Orthorhombic CsYCrO4 from first principles

The starting structure is that of KNdTiO4 (Pbcm), with Ti replaced by Cr, Nd replaced by Y, and K replaced by Cs.

Method
VASP relaxed the atoms and the lattice in PBE+U, with PBE PAW potentials (O, Cr_pv, Y_sv, Cs_sv), a 520 eV cutoff, Gaussian smearing of 0.05 eV, U = 3.7 eV on Cr d and 2×4×4 k-points along the computed cell's own vectors. r2SCAN was run once at that geometry, with no U, from the same starting spins. Its potential for Cr has the 3p shell in the core. The spins are collinear and spin–orbit coupling is left out, so no moment has an orbital part. An atom's moment is the part within a sphere round it, so the atoms' moments needn't add up to the cell's. In a test, such moments on V to Ni lay typically 0.2 to 0.4 μB from measured ordered moments. In a test, a search of spin orders like the one below ended with antiparallel spins for three in four known antiferromagnets, and with parallel ones for seven in eight ferromagnets.

Computing times, on virtual CPUs of a shared Intel Xeon server
Method | k-points | Work | Runs | Total CPU time
PBE+U (VASP) | 2×4×4 | 1 cell of 28 atoms, relaxed | 9 | 8.3 h
r2SCAN (VASP) | 2×4×4 | 1 cell of 28 atoms, fixed geometry | 1 | 1.9 h
A total includes any relaxation, mostly from another method's geometry, and further runs for band edges, spin states, other properties or references, whose cells and meshes can differ.

The atoms moved far, or the cell changed much in shape, as it relaxed. So its bonds may not be those of the starting structure. The PBE+U formation energy is against the pure elements, each relaxed by the same method but with no U on Cr. It includes the fitted corrections of Wang et al. (2021) that the Materials Project uses: −0.687 eV for each O and −1.999 eV for each Cr. In a test on known compounds, such values lay typically 0.05 eV per atom from measured enthalpies, and over 0.18 in one case of ten. It doesn't show whether the crystal is stable against other compounds.

Results
Net spin moment of the 28-atom cell: PBE+U gives 0.00 μB, r2SCAN gives 0.03 μB
Formation energy: PBE+U gives −2.662 eV/atom
Volume: PBE+U gives 15.57 Å³ per atom

In PBE+U the state given has antiparallel spins that cancel, and a gap at the computed k-points. Its spins started with sizes of 4 μB on Cr. The crystal was first relaxed from a start with parallel spins, and two other patterns of signs were then tried at that geometry. The lower lay 10 meV per atom of Cr below the first state, so it was relaxed in its turn and is the one given. The first had parallel spins, with a net moment of 8.00 μB for this cell. An order that wasn't tried may lie lower. The relaxation kept the symmetry of the atoms and their starting spins. Any distortions of under 0.02 Å were then averaged out.

Structure
The crystal is orthorhombic (Pbcm). Its 28-atom cell in POSCAR format:
CsYCrO4
1.0
14.0971 0 0
0 5.6034 0
0 0 5.5177
O Cr Y Cs
16 4 4 4
Direct
0.9433 0.5698 0.25
0.0567 0.4302 0.75
0.0567 0.0698 0.25
0.9433 0.9302 0.75
0.7993 0.75 0
0.2007 0.25 0
0.2007 0.25 0.5
0.7993 0.75 0.5
0.3276 0.9569 0.25
0.6724 0.0431 0.75
0.6724 0.4569 0.25
0.3276 0.5431 0.75
0.17 0.75 0
0.83 0.25 0
0.83 0.25 0.5
0.17 0.75 0.5
0.7957 0.4926 0.25
0.2043 0.5074 0.75
0.2043 0.9926 0.25
0.7957 0.0074 0.75
0.9066 0.9706 0.25
0.0934 0.0294 0.75
0.0934 0.4706 0.25
0.9066 0.5294 0.75
0.3816 0.4748 0.25
0.6184 0.5252 0.75
0.6184 0.9748 0.25
0.3816 0.0252 0.75

Spin moments in μB, in the same order of atoms:
PBE+U: −0.01 0.01 −0.01 0.01 0.00 0.00 0.00 0.00 −0.10 0.10 −0.10 0.10 0.00 0.00 0.00 0.00 2.11 −2.11 2.11 −2.11 0.00 0.00 0.00 0.00 −0.01 0.01 −0.01 0.01
r2SCAN: −0.01 0.01 −0.01 0.01 0.00 0.00 0.00 0.00 −0.11 0.11 −0.11 0.11 0.00 0.00 0.00 0.00 2.01 −2.01 2.01 −2.01 0.00 0.00 0.00 0.00 −0.01 0.01 −0.01 0.01